Relaxed structures: Ga2S3

In Ga2S3, one S atom in 24 (site 1 of 3) was replaced by C or Ge. All runs used one cell of 40 atoms, in which the atoms and the lattice relaxed.

C substituting for S (site 1 of 3) in Ga2S3 (Cc), 1 in 24, spin-polarized, relaxed in r2SCAN:
40
Lattice="3.6202 6.4291 -5.9754 3.6012 -6.4127 -5.9695 -11.2013 -0.0166 -0.1008" pbc="T T T"
S 1.541 -0.511 -11.34
S 5.257 -0.545 -11.273
S -2.185 -0.53 -11.242
Ga -3.98 2.568 -9.089
Ga 1.602 -0.616 -9.022
Ga 5.403 -0.439 -8.961
Ga -0.204 2.726 -9.024
S -5.86 -2.681 -8.397
S -5.856 3.748 -8.407
S -2.151 3.779 -8.354
S 1.641 -2.701 -8.272
S -2.141 -2.615 -8.322
S -0.292 0.515 -8.341
S 3.446 0.581 -8.287
S -3.998 0.529 -8.239
S 1.562 3.77 -8.18
Ga -0.194 -5.767 -6.07
Ga -5.769 -2.588 -6.084
Ga -5.767 3.84 -6.105
Ga 3.596 -5.972 -5.998
Ga -1.984 -2.511 -5.962
Ga -0.401 0.508 -5.976
Ga 3.586 0.463 -5.97
Ga -2.006 3.684 -6.04
S -7.665 -3.761 -5.417
S -3.901 -3.731 -5.36
S -3.933 2.631 -5.353
S -7.647 2.675 -5.404
S -5.795 -0.532 -5.279
S 1.641 -0.537 -5.303
S -0.173 2.663 -5.343
S -0.215 -3.724 -5.238
C -1.702 -0.728 -5.2
Ga -1.985 -0.65 -3.261
Ga -7.554 2.574 -3.093
Ga 1.796 -0.428 -3.01
Ga -3.82 2.751 -3.03
S -3.848 0.523 -2.408
S -7.597 0.523 -2.281
S -0.166 0.541 -2.317

C substituting for S (site 1 of 3) in Ga2S3 (Cc), 1 in 24, spin-polarized, relaxed in PBEsol (doubtful):
40
Lattice="3.5816 6.3641 -5.9271 3.5617 -6.3546 -5.9291 -11.073 -0.0175 -0.0957" pbc="T T T"
S 1.485 -0.495 -11.259
S 5.205 -0.604 -11.206
S -2.11 -0.497 -11.155
Ga -3.931 2.54 -9.002
Ga 1.59 -0.615 -8.947
Ga 5.345 -0.45 -8.893
Ga -0.188 2.695 -8.946
S -5.842 -2.689 -8.332
S -2.119 -2.541 -8.274
S -0.329 0.483 -8.288
S -5.837 3.68 -8.336
S -2.123 3.79 -8.303
S 1.663 -2.699 -8.195
S -3.902 0.486 -8.172
S 3.414 0.628 -8.241
S 1.587 3.723 -8.101
Ga 3.555 -5.904 -5.958
Ga -0.186 -5.719 -6.026
Ga -5.706 -2.57 -6.023
Ga -1.968 3.644 -5.985
Ga -5.695 3.8 -6.04
Ga -1.967 -2.498 -5.915
Ga -0.387 0.504 -5.93
Ga 3.552 0.467 -5.925
S -7.631 -3.699 -5.375
S -7.603 2.674 -5.357
S -3.858 -3.755 -5.335
S 1.631 -0.593 -5.283
S -3.884 2.549 -5.323
S -0.109 2.652 -5.31
S -0.193 -3.687 -5.168
C -1.696 -0.717 -5.157
S -5.674 -0.499 -5.239
Ga -1.97 -0.636 -3.226
Ga -7.47 2.546 -3.05
Ga 1.77 -0.436 -2.99
Ga -3.771 2.724 -3
S -3.857 0.498 -2.397
S -7.47 0.481 -2.257
S -0.166 0.596 -2.318

Ge substituting for S (site 1 of 3) in Ga2S3 (Cc), 1 in 24, relaxed in r2SCAN:
40
Lattice="3.7539 6.5203 -6.0599 3.6103 -6.5356 -6.1641 -11.1441 -0.1258 0.0674" pbc="T T T"
S 1.725 -0.626 -11.524
S -1.985 -0.79 -11.374
S 5.432 -0.551 -11.435
Ga 1.77 -0.695 -9.212
Ga 0.03 2.801 -9.179
Ga -3.75 2.489 -9.112
Ga -5.57 -0.594 -9.041
S -5.736 -2.838 -8.476
S -2.125 -2.827 -8.534
S -0.034 0.587 -8.541
S 3.598 0.507 -8.415
S -5.64 3.682 -8.42
S -1.955 3.735 -8.382
S 1.67 -2.714 -8.325
S 1.769 3.874 -8.349
S -3.767 0.44 -8.237
Ga -2.1 -2.943 -6.216
Ga -0.082 0.724 -6.227
Ga -7.507 -6.237 -6.083
Ga -0.173 -5.882 -6.11
Ga -5.732 -2.827 -6.149
Ga -5.597 3.728 -6.107
Ga -7.435 0.267 -6.021
Ga -1.771 3.689 -6.044
Ge -1.942 -0.641 -5.462
S -3.954 -4.065 -5.416
S -7.594 -4.003 -5.381
S 1.715 -0.561 -5.382
S -7.472 2.511 -5.413
S 0.087 2.754 -5.357
S -0.286 -3.852 -5.279
S -5.631 -0.792 -5.276
S -3.707 2.596 -5.313
Ga 1.786 -0.445 -3.056
Ga -7.513 2.45 -3.096
Ga -2.112 -0.561 -3.046
Ga -3.711 2.801 -2.983
S -0.161 0.547 -2.288
S -7.554 0.434 -2.212
S -3.908 0.605 -2.246

Ge substituting for S (site 1 of 3) in Ga2S3 (Cc), 1 in 24, relaxed in PBEsol:
40
Lattice="3.7585 6.4379 -5.9886 3.6003 -6.5032 -6.1543 -10.9548 -0.1397 0.1755" pbc="T T T"
S 1.771 -0.653 -11.405
S 5.47 -0.636 -11.307
S -1.77 -0.835 -11.234
Ga 1.855 -0.733 -9.103
Ga 0.156 2.727 -9.056
Ga -3.557 2.405 -8.88
Ga -5.352 -0.668 -8.795
S -2.026 -2.78 -8.459
S 0.03 0.516 -8.458
S -5.627 -2.904 -8.324
S 3.65 0.527 -8.34
S 1.905 3.855 -8.323
S 1.798 -2.759 -8.221
S -5.5 3.537 -8.249
S -1.802 3.716 -8.242
S -3.48 0.32 -8.001
Ga -2.016 -2.883 -6.129
Ga -0.074 0.669 -6.147
Ga -7.33 -6.231 -5.983
Ga -0.116 -5.833 -6.024
Ga -5.588 -2.876 -6.002
Ga -5.438 3.635 -5.946
Ga -1.631 3.635 -5.899
Ga -7.266 0.215 -5.835
Ge -2.127 -0.515 -5.539
S -3.811 -4.133 -5.351
S 1.708 -0.661 -5.361
S -7.345 2.465 -5.275
S 0.261 2.701 -5.304
S -7.461 -4.019 -5.222
S -0.181 -3.789 -5.219
S -3.552 2.496 -5.187
S -5.423 -0.831 -5.136
Ga -2.143 -0.507 -3.088
Ga 1.755 -0.481 -3.045
Ga -7.364 2.388 -2.96
Ga -3.614 2.769 -2.864
S -0.169 0.579 -2.308
S -3.916 0.591 -2.16
S -7.369 0.357 -2.102

Ge substituting for S (site 1 of 3) in Ga2S3 (Cc), 1 in 24, relaxed in r2SCAN+rVV10:
40
Lattice="3.7315 6.4551 -6.034 3.5846 -6.4792 -6.1498 -11.0043 -0.1292 0.1075" pbc="T T T"
S 1.715 -0.615 -11.463
S 5.412 -0.584 -11.391
S -1.874 -0.781 -11.315
Ga 1.783 -0.699 -9.159
Ga 0.074 2.754 -9.127
Ga -5.457 -0.607 -8.96
Ga -3.663 2.457 -9.032
S -2.069 -2.77 -8.496
S -0.036 0.549 -8.495
S -5.673 -2.84 -8.407
S 3.589 0.534 -8.385
S -5.571 3.608 -8.351
S 1.725 -2.724 -8.288
S -1.888 3.727 -8.329
S 1.821 3.824 -8.319
S -3.636 0.402 -8.165
Ga -2.054 -2.899 -6.179
Ga -0.08 0.706 -6.186
Ga -0.155 -5.824 -6.068
Ga -5.64 -2.815 -6.088
Ga -7.388 -6.181 -6.034
Ga -7.32 0.261 -5.953
Ga -5.504 3.677 -6.046
Ga -1.713 3.655 -5.993
S -3.877 -4.075 -5.385
Ge -1.994 -0.592 -5.447
S 1.706 -0.602 -5.373
S -7.391 2.497 -5.354
S -7.512 -3.96 -5.321
S -0.22 -3.785 -5.263
S -3.627 2.526 -5.269
S 0.155 2.732 -5.327
S -5.496 -0.778 -5.222
Ga 1.764 -0.457 -3.052
Ga -2.102 -0.55 -3.031
Ga -7.413 2.42 -3.043
Ga -3.65 2.762 -2.943
S -0.16 0.573 -2.291
S -7.424 0.4 -2.175
S -3.902 0.581 -2.21

Ge substituting for S (site 1 of 3) in Ga2S3 (Cc), 1 in 24, relaxed in HSE06:
40
Lattice="3.7752 6.5727 -6.0689 3.628 -6.577 -6.1628 -11.2439 -0.1284 0.043" pbc="T T T"
S 1.737 -0.63 -11.548
S -2.058 -0.799 -11.389
S 5.453 -0.524 -11.445
Ga 1.763 -0.688 -9.234
Ga 0.007 2.843 -9.198
Ga -5.647 -0.584 -9.075
Ga -3.808 2.512 -9.148
S -2.165 -2.869 -8.554
S -0.029 0.621 -8.562
S -5.78 -2.838 -8.508
S -5.683 3.736 -8.453
S 3.606 0.491 -8.423
S -1.998 3.743 -8.407
S 1.629 -2.701 -8.329
S -3.859 0.468 -8.261
S 1.728 3.914 -8.332
Ga -0.073 0.752 -6.25
Ga -2.135 -2.989 -6.241
Ga -5.8 -2.842 -6.18
Ga -7.59 -6.285 -6.1
Ga -0.185 -5.926 -6.125
Ga -7.514 0.266 -6.053
Ga -1.812 3.718 -6.071
Ga -5.662 3.763 -6.136
Ge -1.884 -0.687 -5.468
S -4.009 -4.063 -5.429
S -7.651 -4.043 -5.409
S 1.722 -0.525 -5.382
S -7.527 2.518 -5.446
S -0.33 -3.897 -5.287
S -5.722 -0.807 -5.304
S -3.76 2.649 -5.337
S 0.029 2.769 -5.347
Ga 1.801 -0.436 -3.052
Ga -7.586 2.469 -3.13
Ga -2.115 -0.58 -3.044
Ga -3.75 2.831 -3.007
S -0.162 0.526 -2.282
S -3.907 0.624 -2.27
S -7.645 0.456 -2.23
